Crystal record: Pt6InGe (I-42m)

This crystal was modelled from Pt6GaGe (I-42m) by replacing Ga by In.

The geometry is from PBEsol (420 eV cutoff) under symmetry constraints. Values from the hybrid HSE06 and the machine-learned potential MACE-MPA-0 follow a separate relaxation.

Computing times, on virtual CPUs of a shared AMD EPYC server
Method | k-points | One run
PBEsol | 9×9×9 | 66 s on 1 CPU
r2SCAN | 9×9×9 | 1.6 min on 1 CPU
HSE06 | 7×7×7 | 59 s on 8 CPUs
MACE-MPA-0 | n/a | under 1 s on 1 CPU
One run is the wall time to compute the 8-atom cell from scratch, at fixed geometry with those k-points, plus any analysis of its bands, orbitals and charges, which differs between methods.

PBEsol: This metal's shear constants change too much with the k-mesh or smearing to give. HSE06 tends to make a metal's bands too wide and its moments too large, so a GGA is often nearer to measurement. The density of states is a broadened average over interpolated bands, and can be 20% or more from the value at the Fermi level itself.

Property | Method and value
Formation energy (eV/atom) | PBEsol gives −0.342, HSE06 gives −0.471, MACE-MPA-0 gives −0.331
Volume per atom (Å³) | PBEsol gives 15.51, HSE06 gives 15.66, MACE-MPA-0 gives 16.12
Bulk modulus (GPa) | MACE-MPA-0 gives 194
Density of states at E_F (states/eV per atom) | PBEsol gives 0.51, HSE06 gives 0.38
Highest phonon at Γ (cm⁻¹) | PBEsol gives 211, MACE-MPA-0 gives 196

It has no band gap in PBEsol, and the states at the Fermi level are mainly Pt d. It has none in HSE06 either.

At 0 K, r2SCAN in a DFT program finds an imaginary vibration in a supercell of 64 atoms, which may only come from too few k-points.

data_Pt6InGe
_symmetry_space_group_name_H-M 'I-42m'
_symmetry_Int_Tables_number 121
_cell_length_a 5.578
_cell_length_b 5.578
_cell_length_c 7.976
_cell_angle_alpha 90
_cell_angle_beta 90
_cell_angle_gamma 90
loop_
_atom_site_label
_atom_site_fract_x
_atom_site_fract_y
_atom_site_fract_z
In1 0 0 0
Ge1 0 0 0.5
Pt1 0 0.5 0
Pt2 0.2822 0.2822 0.2375